Relaxed structures: Cu2ZnAsS4

In Cu2ZnAsS4, one S atom in 16 was replaced by P, Cl or Te. All runs used one cell of 32 atoms, in which the atoms and the lattice relaxed.

Cu2ZnAsS4 (I-42m), relaxed in PBEsol:
{"group": "I-42m", "cell": {"a": 5.337, "c": 10.596}, "sites": [["As", "2b", 0, 0, 0.5], ["Cu", "4d", 0, 0.5, 0.25], ["S", "8i", 0.2448, 0.2448, 0.1335], ["Zn", "2a", 0, 0, 0]]}

Cu2ZnAsS4 (I-42m), relaxed in HSE06:
{"group": "I-42m", "cell": {"a": 5.392, "c": 10.778}, "sites": [["As", "2b", 0, 0, 0.5], ["Cu", "4d", 0, 0.5, 0.25], ["S", "8i", 0.2498, 0.2498, 0.129], ["Zn", "2a", 0, 0, 0]]}

P substituting for S in Cu2ZnAsS4 (I-42m), 1 in 16, relaxed in r2SCAN:
32
Lattice="5.3463 -5.3463 0.0402 5.3626 5.3626 0 -5.3143 -0.0483 10.6721" pbc="T T T"
As 2.709 -2.709 0.043
Zn 5.361 0.001 0.074
S 1.33 -1.33 1.362
S 4.07 -4.07 1.462
S 6.702 -1.34 1.466
S 4.032 1.331 1.462
Cu 5.372 -2.697 2.736
Cu 2.66 -0.019 2.669
Cu 8.06 -0.009 2.736
Cu 5.382 2.702 2.669
S 3.985 -1.358 3.939
S 6.721 1.378 3.939
S 1.328 1.282 3.985
S 4.081 4.035 3.985
As 5.385 -0.022 5.346
Zn 2.706 2.657 5.345
Zn 2.744 -2.744 5.368
As -0.047 0.047 5.428
S 1.314 -1.314 6.691
S 4.019 1.344 6.739
P -1.315 1.315 6.805
S 1.419 3.943 6.763
Cu 0.008 -2.674 7.999
Cu -2.619 -0.047 7.987
Cu 2.674 -0.008 7.999
Cu 0.047 2.619 7.987
S 1.32 -4.055 9.243
S 4.055 -1.32 9.243
S -1.31 -1.353 9.319
S 1.353 1.31 9.319
Zn 5.394 -0.031 10.645
As -2.625 2.625 10.644

P substituting for S in Cu2ZnAsS4 (I-42m), 1 in 16, relaxed in PBEsol:
32
Lattice="5.3187 -5.3187 0.0319 5.3336 5.3336 0 -5.2941 -0.0395 10.562" pbc="T T T"
As 2.698 -2.698 0.041
Zn 5.332 0.001 0.054
S 1.316 -1.316 1.368
S 4.013 1.321 1.444
S 4.054 -4.054 1.459
S 6.654 -1.32 1.458
Cu 2.648 -0.012 2.637
Cu 5.345 2.686 2.637
Cu 5.341 -2.676 2.7
Cu 8.01 -0.008 2.7
S 3.957 -1.354 3.881
S 1.332 1.294 3.921
S 6.687 1.377 3.881
S 4.04 4.001 3.921
Zn 2.72 -2.72 5.312
As 5.348 -0.015 5.284
Zn 2.688 2.645 5.282
As -0.049 0.049 5.362
S 1.317 -1.317 6.639
S 3.988 1.346 6.686
S 1.403 3.93 6.696
P -1.319 1.319 6.751
Cu 0.008 -2.658 7.913
Cu -2.622 -0.048 7.912
Cu 2.658 -0.008 7.913
Cu 0.048 2.622 7.912
S 1.308 -4.034 9.133
S 4.034 -1.308 9.133
S -1.299 -1.337 9.198
S 1.337 1.299 9.198
Zn 5.359 -0.026 10.539
As 2.696 -2.696 10.57

P substituting for S in Cu2ZnAsS4 (I-42m), 1 in 16, relaxed in HSE06:
32
Lattice="5.352 -5.352 0.1062 5.3743 5.3743 0 -5.2573 -0.117 10.7245" pbc="T T T"
As 2.661 -2.661 0.056
Zn 5.415 -0.041 0.288
S 1.37 -1.37 1.342
S 3.94 -3.94 1.405
S 6.881 -1.506 1.391
S 4.176 1.198 1.717
Cu 5.447 -2.737 2.742
Cu 8.111 -0.073 2.742
Cu 2.73 -0.166 2.801
Cu 5.54 2.644 2.801
S 1.305 1.165 4.012
S 4.209 4.069 4.012
S 4.087 -1.477 4.115
S 6.851 1.287 4.115
Zn 2.718 2.656 5.275
As 5.409 -0.035 5.404
As -0.017 0.017 5.477
Zn 2.831 -2.831 5.573
S 1.305 -1.305 6.731
S 4.017 1.357 6.699
S 1.399 3.976 6.669
P -1.228 1.228 6.937
Cu -0.06 -2.662 8.029
Cu -2.672 -0.083 8.043
Cu 2.662 0.06 8.029
Cu 0.083 2.672 8.043
S 1.282 -4.006 9.318
S 4.006 -1.282 9.318
S -1.379 -1.418 9.482
S 1.418 1.379 9.482
As -2.417 2.417 10.591
Zn 5.419 -0.045 10.651

Cl substituting for S in Cu2ZnAsS4 (I-42m), 1 in 16, relaxed in r2SCAN:
32
Lattice="5.4209 -5.4209 -0.2364 5.2697 5.2697 0 -5.5812 0.3115 10.9776" pbc="T T T"
Zn 5.38 -5.38 -0.159
Zn 5.337 -0.067 -0.107
As 2.667 2.603 0.008
S 4.063 -4.063 1.229
S 6.741 -1.471 1.197
S 1.332 -1.332 1.352
S 4.033 1.236 1.366
Cu 5.467 -2.812 2.504
Cu 8.081 -0.197 2.504
Cu 2.734 -0.127 2.654
Cu 5.396 2.535 2.654
S 4.128 -1.507 3.826
S 6.776 1.142 3.826
S 1.394 1.209 3.958
S 4.06 3.876 3.958
Zn 2.52 -2.52 5.197
As 5.184 0.085 5.233
As -0.158 0.158 5.314
Zn 2.539 2.731 5.442
S 1.176 -1.176 6.599
S 1.114 4.156 6.782
S 3.712 1.557 6.985
Cl -1.885 1.885 7.25
Cu -0.19 -2.338 8.079
Cu 2.338 0.19 8.079
Cu -3.167 0.152 8.397
Cu -0.152 3.167 8.397
S 1.08 -3.747 9.358
S 3.747 -1.08 9.358
S -1.531 -1.029 9.406
S 1.029 1.531 9.406
As 2.384 2.886 10.83

Cl substituting for S in Cu2ZnAsS4 (I-42m), 1 in 16, relaxed in PBEsol:
32
Lattice="5.3806 -5.3806 -0.1785 5.2616 5.2616 0 -5.5006 0.239 10.7961" pbc="T T T"
Zn 5.337 -5.337 -0.093
Zn 5.326 -0.065 -0.073
As 2.657 2.604 0
S 4.027 -4.027 1.294
S 6.689 -1.427 1.26
S 1.335 -1.335 1.344
S 4.03 1.231 1.371
Cu 5.421 -2.775 2.534
Cu 8.037 -0.16 2.534
Cu 2.727 -0.119 2.62
Cu 5.381 2.534 2.62
S 4.079 -1.476 3.811
S 6.738 1.182 3.811
S 1.386 1.203 3.882
S 4.059 3.875 3.882
Zn 2.507 -2.507 5.166
As 5.205 0.057 5.249
As -0.155 0.155 5.266
Zn 2.568 2.694 5.311
S 1.189 -1.189 6.557
S 1.202 4.06 6.712
S 3.778 1.484 6.819
Cl -1.838 1.838 7.141
Cu -0.146 -2.406 7.957
Cu 2.406 0.146 7.957
Cu -3.068 0.089 8.261
Cu -0.089 3.068 8.261
S 1.095 -3.808 9.234
S -1.451 -1.084 9.249
S 3.808 -1.095 9.234
S 1.084 1.451 9.249
As 2.44 2.821 10.664

Cl substituting for S in Cu2ZnAsS4 (I-42m), 1 in 16, relaxed in HSE06:
32
Lattice="5.4465 -5.4465 -0.2794 5.2665 5.2665 0 -5.634 0.3675 11.1142" pbc="T T T"
Zn 5.406 -5.406 -0.218
Zn 5.321 -0.054 -0.13
As 2.656 2.61 0.011
S 6.828 -1.561 1.103
S 4.088 -4.088 1.159
S 1.357 -1.357 1.284
S 3.955 1.311 1.327
Cu 5.517 -2.874 2.501
Cu 8.14 -0.25 2.501
Cu 2.717 -0.15 2.683
Cu 5.417 2.549 2.683
S 4.181 -1.517 3.816
S 6.784 1.086 3.816
S 1.402 1.189 4.042
S 4.078 3.865 4.042
Zn 2.528 -2.528 5.182
As 5.155 0.111 5.206
As -0.155 0.155 5.366
Zn 2.548 2.718 5.592
S 1.171 -1.171 6.614
S 1.038 4.228 6.814
S 3.692 1.575 7.161
Cl -1.919 1.919 7.314
Cu -0.215 -2.239 8.179
Cu 2.239 0.215 8.179
Cu -3.227 0.231 8.456
Cu -0.231 3.227 8.456
S 1.097 -3.635 9.49
S 3.635 -1.097 9.49
S -1.63 -0.98 9.579
S 0.98 1.63 9.579
As 2.345 2.922 10.968

Te substituting for S in Cu2ZnAsS4 (I-42m), 1 in 16, relaxed in r2SCAN:
32
Lattice="5.4042 -5.4042 0.1539 5.3334 5.3334 0 -5.2152 -0.1182 10.8684" pbc="T T T"
Zn 5.416 -0.082 0.104
Zn 5.388 -5.388 0.186
As 2.713 -2.713 0.166
S 3.994 1.339 1.353
S 1.258 -1.258 1.499
S 4.054 -4.054 1.58
S 6.693 -1.36 1.596
Cu 2.597 0.13 2.679
Cu 5.203 2.736 2.679
Cu 5.313 -2.643 2.879
Cu 7.977 0.021 2.879
S 3.906 -1.223 3.998
S 6.557 1.427 3.998
S 1.333 1.493 3.99
S 3.841 4 3.99
As 0.247 -0.247 5.246
Zn 2.66 -2.66 5.398
As 5.511 -0.178 5.407
Zn 2.766 2.567 5.547
S 4.2 1.133 6.805
Te -1.224 1.224 6.824
S 1.511 -1.511 7.047
S 1.597 3.736 7.11
Cu 0.222 -2.951 8.21
Cu 2.951 -0.222 8.21
Cu -2.504 -0.316 8.427
Cu 0.316 2.504 8.427
S 1.526 -4.245 9.605
S -1.074 -1.625 9.596
S 4.245 -1.526 9.605
S 1.625 1.074 9.596
As 2.826 -2.826 11.01

Te substituting for S in Cu2ZnAsS4 (I-42m), 1 in 16, relaxed in PBEsol:
32
Lattice="5.357 -5.357 0.1167 5.3443 5.3443 0 -5.2336 -0.1107 10.7125" pbc="T T T"
As 2.688 -2.688 0.144
Zn 5.339 -5.339 0.163
S 4.008 1.337 1.348
S 1.268 -1.268 1.491
S 6.654 -1.309 1.546
S 4.023 -4.023 1.567
Cu 2.614 0.122 2.631
Cu 5.222 2.73 2.631
Cu 5.288 -2.603 2.802
Cu 7.947 0.056 2.802
S 3.895 -1.227 3.932
S 6.571 1.45 3.932
S 1.353 1.488 3.905
S 3.856 3.992 3.905
As 0.256 -0.256 5.168
Zn 2.645 -2.645 5.309
As 5.468 -0.124 5.363
Zn 2.75 2.594 5.421
Te -1.216 1.216 6.744
S 4.134 1.21 6.743
S 1.483 -1.483 6.941
S 1.537 3.808 6.934
Cu 0.149 -2.885 8.082
Cu 2.885 -0.149 8.082
Cu -2.575 -0.285 8.275
Cu 0.285 2.575 8.275
S 1.429 -4.194 9.426
S -1.137 -1.562 9.409
S 4.194 -1.429 9.426
S 1.562 1.137 9.409
As 2.768 -2.768 10.81
Zn 0.154 -0.154 10.768

Te substituting for S in Cu2ZnAsS4 (I-42m), 1 in 16, relaxed in HSE06:
32
Lattice="5.4087 -5.4087 0.2107 5.3463 5.3463 0 -5.1674 -0.1789 10.921" pbc="T T T"
Zn -0.002 0.002 0.025
Zn 5.43 -0.084 0.11
As 2.73 -2.73 0.212
S 3.94 1.406 1.315
S 1.296 -1.296 1.451
S 4.062 -4.062 1.594
S 6.784 -1.438 1.57
Cu 2.598 0.133 2.712
Cu 5.214 2.748 2.712
Cu 5.341 -2.684 2.955
Cu 8.031 0.005 2.955
S 3.942 -1.207 4.027
S 6.554 1.404 4.027
S 1.356 1.489 4.07
S 3.857 3.99 4.07
As 0.248 -0.248 5.281
Zn 2.685 -2.685 5.423
As 5.566 -0.22 5.425
Zn 2.768 2.578 5.685
S 4.274 1.073 6.837
Te -1.208 1.208 6.836
S 1.517 -1.517 7.061
S 1.586 3.761 7.226
Cu 0.269 -3.005 8.248
Cu 3.005 -0.269 8.248
Cu -2.418 -0.359 8.501
Cu 0.359 2.418 8.501
S -1.046 -1.714 9.727
S 1.714 1.046 9.727
S 1.654 -4.226 9.767
S 4.226 -1.654 9.767
As 2.889 -2.889 11.121
